Relaxed structures: W2Mo3S6Se4

One point defect at a time was put into W2Mo3S6Se4: Mo vacancy (site 1 of 3); W vacancy (next to 3 S and 3 Se). The perfect cell has 30 atoms. Its lattice was held, and the atoms relaxed.

W2Mo3S6Se4 (Cm), relaxed in rVV10:
{"group": "Cm", "cell": {"a": 15.934, "b": 3.274, "c": 11.33, "beta": 92.69}, "sites": [["Mo", "2a", 0.1016, 0.5, 0.8012], ["Mo", "2a", 0.2998, 0.5, 0.3965], ["Mo", "2a", 0.498, 0.5, 0.0047], ["S", "2a", 0.047, 0.5, 0.1527], ["S", "2a", 0.0879, 0.5, 0.5853], ["S", "2a", 0.2864, 0.5, 0.1816], ["S", "2a", 0.3473, 0, 0.5443], ["S", "2a", 0.3843, 0, 0.9866], ["S", "2a", 0.4484, 0.5, 0.3503], ["Se", "2a", 0.1546, 0, 0.9614], ["Se", "2a", 0.1757, 0, 0.3722], ["Se", "2a", 0.2587, 0.5, 0.7566], ["Se", "2a", 0.4786, 0.5, 0.7777], ["W", "2a", 0.2014, 0, 0.5978], ["W", "2a", 0.4003, 0, 0.201]]}

A neutral Mo vacancy (site 1 of 3) in W2Mo3S6Se4 (Cm), 30-atom cell, relaxed in r2SCAN+D3(BJ):
29
Lattice="0 -6.4465 0 7.8908 -1.6116 -0.1361 -0.2217 3.2232 11.1988" pbc="T T T"
S 1.87 -4.889 0.044
S 1.95 -1.813 0.126
Se 5.462 -4.833 0.32
Se 5.368 -1.642 0.384
Mo 6.118 -3.179 2.099
Mo 6.194 -6.423 2.162
Se 0.165 0.084 2.312
Se 0.215 -3.171 2.41
Se 3.688 -3.228 2.717
Se 3.716 0.006 2.691
W 4.592 -4.829 4.436
W 4.594 -1.608 4.431
S 6.38 -3.208 4.499
S 6.367 0.015 4.543
S 2.293 -4.828 5.093
S 2.297 -1.619 5.087
Mo 3.032 -3.222 6.725
Mo 3.048 -0.006 6.691
Se 4.974 -4.828 6.927
Se 4.981 -1.616 6.927
S 0.704 -3.235 7.346
S 0.714 -0.021 7.273
W 1.441 1.547 8.934
W 1.461 -1.58 8.959
S 3.198 -3.244 9.124
S 3.26 -0.012 9.068
S 7.005 -3.165 9.417
S 7.107 0.083 9.401
Mo -0.151 0.003 11.072

A neutral Mo vacancy (site 1 of 3) in W2Mo3S6Se4 (Cm), 30-atom cell, relaxed in rVV10:
29
Lattice="0 -6.5477 0 7.965 -1.6369 -0.1774 -0.2802 3.2738 11.3266" pbc="T T T"
S 1.894 -4.968 0.046
S 1.971 -1.828 0.122
Se 5.493 -4.909 0.289
Se 5.424 -1.667 0.339
Mo 6.174 -3.233 2.094
Mo 6.248 -6.518 2.156
Se 0.176 0.086 2.322
Se 0.231 -3.22 2.457
Se 3.699 -3.278 2.712
Se 3.725 0.006 2.688
W 4.615 -4.905 4.467
S 6.43 -3.26 4.533
W 4.619 -1.634 4.462
S 6.419 0.014 4.575
S 2.281 -4.905 5.128
S 2.286 -1.644 5.122
Mo 3.022 -3.273 6.785
Mo 3.04 -0.007 6.75
Se 5.001 -4.904 7.002
Se 5.009 -1.641 7.003
S 0.668 -0.024 7.337
S 0.656 -3.284 7.409
W 1.399 1.572 9.022
W 1.419 -1.608 9.052
S 3.183 -3.296 9.217
S 3.244 -0.012 9.161
S 7.008 -3.216 9.487
S 7.112 0.079 9.468
Mo -0.212 0.001 11.207

A neutral W vacancy (next to 3 S and 3 Se) in W2Mo3S6Se4 (Cm), 30-atom cell, spin-polarized, relaxed in r2SCAN+D3(BJ):
29
Lattice="0 -6.4465 0 7.8908 -1.6116 -0.1361 -0.2217 3.2232 11.1988" pbc="T T T"
S 1.783 -4.823 0.143
S 1.772 -1.623 0.103
Se 5.46 -1.614 0.214
Se 5.408 -4.836 0.349
Mo 6.227 -6.523 2.035
Mo 6.221 -3.153 2.037
Se 0.194 -3.224 2.462
Se 0.28 -0.004 2.461
Se 3.724 -2.878 2.567
Se 3.737 -0.33 2.572
S 6.282 -6.358 4.442
S 6.252 -3.34 4.437
W 4.788 -1.611 4.484
S 2.503 -4.829 5.114
S 2.442 -1.607 5.143
Mo 3.072 -3.247 6.783
Mo 3.08 0.032 6.783
Se 5.01 -1.612 6.994
Se 4.99 -4.833 7.057
S 0.711 -3.218 7.283
S 0.714 -0.003 7.276
W 1.387 1.61 8.933
W 1.388 -1.608 8.954
S 3.158 -3.218 9.175
S 3.16 -0.003 9.172
S 6.96 -0.007 9.347
S 6.963 -3.216 9.356
Mo 7.661 -1.611 11.003
Mo -0.204 -3.223 11.124

A neutral W vacancy (next to 3 S and 3 Se) in W2Mo3S6Se4 (Cm), 30-atom cell, spin-polarized, relaxed in rVV10:
29
Lattice="0 -6.5477 0 7.965 -1.6369 -0.1774 -0.2802 3.2738 11.3266" pbc="T T T"
S 1.811 -4.899 0.138
S 1.8 -1.648 0.099
Se 5.49 -1.639 0.194
Se 5.446 -4.912 0.315
Mo 6.279 -6.621 2.039
Mo 6.273 -3.205 2.041
Se 0.212 -3.274 2.504
Se 0.298 -0.003 2.505
Se 3.753 -2.993 2.591
Se 3.768 -0.264 2.598
S 6.357 -6.47 4.481
S 6.326 -3.377 4.476
W 4.817 -1.636 4.51
S 2.464 -4.906 5.145
S 2.427 -1.633 5.166
Mo 3.054 -3.297 6.833
Mo 3.06 0.03 6.833
Se 5.007 -4.91 7.093
Se 5.029 -1.638 7.064
S 0.657 -3.268 7.345
S 0.66 -0.004 7.339
W 1.346 -1.634 9.042
W 1.344 1.635 9.02
S 3.143 -3.27 9.261
S 3.145 -0.003 9.258
S 6.963 -3.269 9.421
S 6.96 -0.005 9.41
Mo 7.68 -1.636 11.086
Mo -0.261 -3.275 11.251
